Relaxed structures: SnSiO4

In SnSiO4, every Sn atom was replaced by Ti, Ge or Hf. Each began in the structure of SnSiO4, and the atoms and the lattice relaxed within its symmetry.

SnSiO4 (P63mc), unstable to distortion according to a learned potential, relaxed in r2SCAN (our DFT code):
{"group": "P6_3mc", "cell": {"a": 5.737, "c": 9.349}, "sites": [["O", "2b", "1/3", "2/3", 0.2655], ["O", "6c", 0.0283, 0.5141, 0.495], ["Si", "2b", "1/3", "2/3", 0.4375], ["Sn", "2b", "1/3", "2/3", 0.062]]}

SnSiO4 (P63mc), unstable to distortion according to a learned potential, relaxed in r2SCAN+rVV10 (our DFT code):
{"group": "P6_3mc", "cell": {"a": 5.732, "c": 9.338}, "sites": [["O", "2b", "1/3", "2/3", 0.2655], ["O", "6c", 0.0283, 0.5141, 0.495], ["Si", "2b", "1/3", "2/3", 0.4375], ["Sn", "2b", "1/3", "2/3", 0.0619]]}

GeSiO4 (P63mc), unstable to distortion according to a learned potential, relaxed in r2SCAN+rVV10 (our DFT code):
{"group": "P6_3mc", "cell": {"a": 5.411, "c": 8.828}, "sites": [["Ge", "2b", "1/3", "2/3", 0.0623], ["O", "2b", "1/3", "2/3", 0.2561], ["O", "6c", 0.011, 0.5055, 0.498], ["Si", "2b", "1/3", "2/3", 0.4375]]}

HfSiO4 (P63mc), relaxed in PBEsol (GPAW):
{"group": "P6_3mc", "cell": {"a": 5.836, "c": 9.506}, "sites": [["Hf", "2b", "1/3", "2/3", 0.062], ["O", "2b", "1/3", "2/3", 0.2656], ["O", "6c", 0.0283, 0.5142, 0.4949], ["Si", "2b", "1/3", "2/3", 0.4376]]}

HfSiO4 (P63mc), relaxed in r2SCAN+rVV10 (our DFT code):
{"group": "P6_3mc", "cell": {"a": 5.797, "c": 9.435}, "sites": [["Hf", "2b", "1/3", "2/3", 0.0619], ["O", "2b", "1/3", "2/3", 0.2663], ["O", "6c", 0.0296, 0.5148, 0.4947], ["Si", "2b", "1/3", "2/3", 0.4376]]}

TiSiO4 (P63mc), held on the lattice of SnSiO4, relaxed in r2SCAN (our DFT code):
{"group": "P6_3mc", "cell": {"a": 5.737, "c": 9.349}, "sites": [["O", "2b", "1/3", "2/3", 0.2601], ["O", "6c", 0.0183, 0.5092, 0.4967], ["Si", "2b", "1/3", "2/3", 0.4376], ["Ti", "2b", "1/3", "2/3", 0.0622]]}

TiSiO4 (P63mc), held on the lattice of SnSiO4, relaxed in PBEsol (GPAW):
{"group": "P6_3mc", "cell": {"a": 5.76, "c": 9.39}, "sites": [["O", "2b", "1/3", "2/3", 0.2592], ["O", "6c", 0.0167, 0.5083, 0.497], ["Si", "2b", "1/3", "2/3", 0.4376], ["Ti", "2b", "1/3", "2/3", 0.0623]]}

TiSiO4 (P63mc), held on the lattice of SnSiO4, relaxed in r2SCAN+rVV10 (our DFT code):
{"group": "P6_3mc", "cell": {"a": 5.732, "c": 9.338}, "sites": [["O", "2b", "1/3", "2/3", 0.2601], ["O", "6c", 0.0183, 0.5091, 0.4967], ["Si", "2b", "1/3", "2/3", 0.4377], ["Ti", "2b", "1/3", "2/3", 0.0622]]}
